NaZn2InS4 (Cm)

This crystal was built from AgCd2InS4 (Cm) by replacing Ag by Na, then replacing Cd by Zn.

Structure relaxed by PBEsol in the program VASP. Also run on that structure: G0W0@HSE06 (VASP). Relaxed separately: the machine-learned potential MACE-MPA-0.

Computing times, on virtual CPUs of a shared Intel Xeon server
Method | k-points | One run
PBEsol (VASP) | 6×4×6 | not given
r2SCAN (GPAW) | 6×4×6 | 11 min on 8 CPUs
HSE06 (VASP) | 3×2×3 | not given
DD-r2SCANH (VASP) | 3×2×3 | not given
G0W0@HSE06 (VASP) | 3×2×3 | not given
evGW@r2SCAN (VASP) | 3×2×3 | not given
MACE-MPA-0 | n/a | under 1 s on 1 CPU
One run is the wall time to compute the 8-atom cell from scratch, at fixed geometry with those k-points, plus any analysis of its bands, orbitals and charges, which differs between methods. One run of DD-r2SCANH (VASP) leaves out the run for its permittivity.

The G0W0@HSE06 gap is rough, as its basis and k-mesh aren't fully converged. The formation energy's elemental references include the S8 molecule.

data_NaZn2InS4
_symmetry_space_group_name_H-M 'Cm'
_symmetry_Int_Tables_number 8
_cell_length_a 14.626
_cell_length_b 3.931
_cell_length_c 6.801
_cell_angle_alpha 90
_cell_angle_beta 114.92
_cell_angle_gamma 90
loop_
_atom_site_label
_atom_site_fract_x
_atom_site_fract_y
_atom_site_fract_z
S1 0.2106 0 0.2091
S2 0.413 0 0.7673
S3 0.6819 0 0.6945
S4 0.9359 0 0.2698
Na1 0.0184 0 0.9958
Zn1 0.2424 0 0.5734
Zn2 0.7564 0 0.0954
In1 0.488 0 0.5142

Band gap (eV): PBEsol gives 1.24, G0W0@HSE06 gives 3.14
Formation energy (eV/atom): PBEsol gives −0.753, MACE-MPA-0 gives −0.774
Volume per atom (Å³): PBEsol gives 22.16, MACE-MPA-0 gives 23.35
Bulk modulus (GPa): PBEsol gives 46, MACE-MPA-0 gives 44

In PBEsol the gap is nearly direct; the valence edge is mainly S p; the conduction edge is mainly S s, In s and Zn s. evGW@r2SCAN tends to overestimate gaps. The self-consistent evGW@r2SCAN in the program VASP gives a band gap of 3.27 eV. MS0 in the program VASP has no result, as its relaxation didn't settle in 14 steps.

At 0 K, PBEsol finds no imaginary vibration at the zone centre, though PBEsol in the program GPAW finds almost no stiffness against one strain.